Relaxed structures: CsTlCl3

In CsTlCl3, every Tl atom was replaced by Ga or In. Each began in the structure of CsTlCl3, and the atoms and the lattice relaxed within its symmetry.

CsTlCl3 (Pm-3m), unstable to distortion according to a learned potential, relaxed in r2SCAN (VASP):
{"group": "Pm-3m", "cell": {"a": 5.51}, "sites": [["Cl", "3c", 0, 0.5, 0.5], ["Cs", "1a", 0, 0, 0], ["Tl", "1b", 0.5, 0.5, 0.5]]}

CsTlCl3 (Pm-3m), unstable to distortion according to a learned potential, relaxed in PBEsol (GPAW):
{"group": "Pm-3m", "cell": {"a": 5.45}, "sites": [["Cl", "3c", 0, 0.5, 0.5], ["Cs", "1a", 0, 0, 0], ["Tl", "1b", 0.5, 0.5, 0.5]]}

CsTlCl3 (Pm-3m), unstable to distortion according to a learned potential, relaxed in optB86b-vdW (VASP):
{"group": "Pm-3m", "cell": {"a": 5.491}, "sites": [["Cl", "3c", 0, 0.5, 0.5], ["Cs", "1a", 0, 0, 0], ["Tl", "1b", 0.5, 0.5, 0.5]]}

CsTlCl3 (Pm-3m), unstable to distortion according to a learned potential, relaxed in LDA (CP2K):
{"group": "Pm-3m", "cell": {"a": 5.386}, "sites": [["Cl", "3c", 0, 0.5, 0.5], ["Cs", "1a", 0, 0, 0], ["Tl", "1b", 0.5, 0.5, 0.5]]}

CsGaCl3 (Pm-3m), unstable to distortion according to a learned potential, relaxed in PBEsol (GPAW):
{"group": "Pm-3m", "cell": {"a": 5.096}, "sites": [["Cl", "3c", 0, 0.5, 0.5], ["Cs", "1a", 0, 0, 0], ["Ga", "1b", 0.5, 0.5, 0.5]]}

CsGaCl3 (Pm-3m), unstable to distortion according to a learned potential, relaxed in optB86b-vdW (VASP):
{"group": "Pm-3m", "cell": {"a": 5.133}, "sites": [["Cl", "3c", 0, 0.5, 0.5], ["Cs", "1a", 0, 0, 0], ["Ga", "1b", 0.5, 0.5, 0.5]]}

CsInCl3 (Pm-3m), unstable to distortion according to a learned potential, relaxed in r2SCAN (VASP):
{"group": "Pm-3m", "cell": {"a": 5.408}, "sites": [["Cl", "3c", 0, 0.5, 0.5], ["Cs", "1a", 0, 0, 0], ["In", "1b", 0.5, 0.5, 0.5]]}

CsInCl3 (Pm-3m), unstable to distortion according to a learned potential, relaxed in PBEsol (GPAW):
{"group": "Pm-3m", "cell": {"a": 5.355}, "sites": [["Cl", "3c", 0, 0.5, 0.5], ["Cs", "1a", 0, 0, 0], ["In", "1b", 0.5, 0.5, 0.5]]}

CsInCl3 (Pm-3m), unstable to distortion according to a learned potential, relaxed in optB86b-vdW (VASP):
{"group": "Pm-3m", "cell": {"a": 5.393}, "sites": [["Cl", "3c", 0, 0.5, 0.5], ["Cs", "1a", 0, 0, 0], ["In", "1b", 0.5, 0.5, 0.5]]}

CsInCl3 (Pm-3m), unstable to distortion according to a learned potential, relaxed in LDA (CP2K):
{"group": "Pm-3m", "cell": {"a": 5.283}, "sites": [["Cl", "3c", 0, 0.5, 0.5], ["Cs", "1a", 0, 0, 0], ["In", "1b", 0.5, 0.5, 0.5]]}
